Relaxed structures: Ni3Sn4

Films of Ni3Sn4 with (001) faces were cut to different thicknesses. Each has the bulk's composition, and bare surfaces. The in-plane lattice was held at the bulk's, and all atoms relaxed.

Ni3Sn4 (C2/m), relaxed in LDA (VASP):
{"group": "C2/m", "cell": {"a": 12.02, "b": 3.993, "c": 5.141, "beta": 105.23}, "sites": [["Ni", "2a", 0, 0, 0], ["Ni", "4i", 0.216, 0, 0.3359], ["Sn", "4i", 0.0727, 0.5, 0.313], ["Sn", "4i", 0.1713, 0, 0.8113]]}

The (001) surface of Ni3Sn4 (C2/m), 5.0 Å film, relaxed in LDA (VASP):
7
Lattice="3.9932 0 0 -1.9966 6.0101 0 0 0 16.3319" pbc="T T F"
Sn 0 4.125 6.697
Ni 1.997 2.558 6.834
Sn 0 0.954 7.004
Ni 1.997 4.66 8.166
Sn 1.997 2.355 9.328
Ni 0 0.751 9.498
Sn 0 5.194 9.635

The (001) surface of Ni3Sn4 (C2/m), 9.9 Å film, relaxed in LDA (VASP):
14
Lattice="3.9932 0 0 -1.9966 6.0101 0 0 0 21.2923" pbc="T T F"
Sn 0 4.11 6.63
Ni 1.997 2.541 6.75
Sn 0 0.953 7.125
Ni 1.997 4.665 8.135
Sn 1.997 2.345 9.183
Sn 0 5.114 9.664
Ni 0 0.766 9.806
Ni 1.997 1.193 11.486
Sn 0 2.855 11.628
Sn 1.997 5.624 12.109
Ni 1.997 3.304 13.157
Sn 1.997 1.005 14.167
Ni 1.997 5.428 14.542
Sn 0 3.859 14.662

The (001) surface of Ni3Sn4 (C2/m), 14.9 Å film, relaxed in LDA (VASP):
21
Lattice="3.9932 0 0 -1.9966 6.0101 0 0 0 26.2527" pbc="T T F"
Sn 0 4.128 6.622
Ni 1.997 2.55 6.737
Sn 0 0.96 7.115
Ni 1.997 4.677 8.137
Sn 1.997 2.346 9.165
Sn 0 5.128 9.657
Ni 0 0.776 9.812
Ni 1.997 1.163 11.465
Sn 0 2.866 11.572
Sn 1.997 5.622 12.181
Ni 1.997 3.309 13.126
Sn 1.997 0.996 14.072
Sn 0 3.752 14.68
Ni 1.997 5.455 14.787
Ni 0 5.842 16.44
Sn 0 1.49 16.596
Sn 1.997 4.272 17.088
Ni 1.997 1.941 18.115
Sn 0 5.659 19.137
Ni 1.997 4.068 19.516
Sn 0 2.49 19.631
